Relaxed structures: KLaTi2O6

In KLaTi2O6, every La atom was replaced by Sc, Y or Bi. Each began in the structure of KLaTi2O6, and the atoms and the lattice relaxed within its symmetry.

KYTi2O6 (Amm2), held on the lattice of KLaTi2O6, relaxed in PBE (VASP):
{"group": "Amm2", "cell": {"a": 7.86, "b": 5.586, "c": 5.606}, "sites": [["K", "2a", 0, 0, 0.9975], ["O", "2a", 0, 0, 0.5064], ["O", "2b", 0.5, 0, 0.5388], ["O", "8f", 0.2778, 0.2461, 0.7746], ["Ti", "4c", 0.2473, 0, 0.4873], ["Y", "2b", 0.5, 0, 0.942]]}
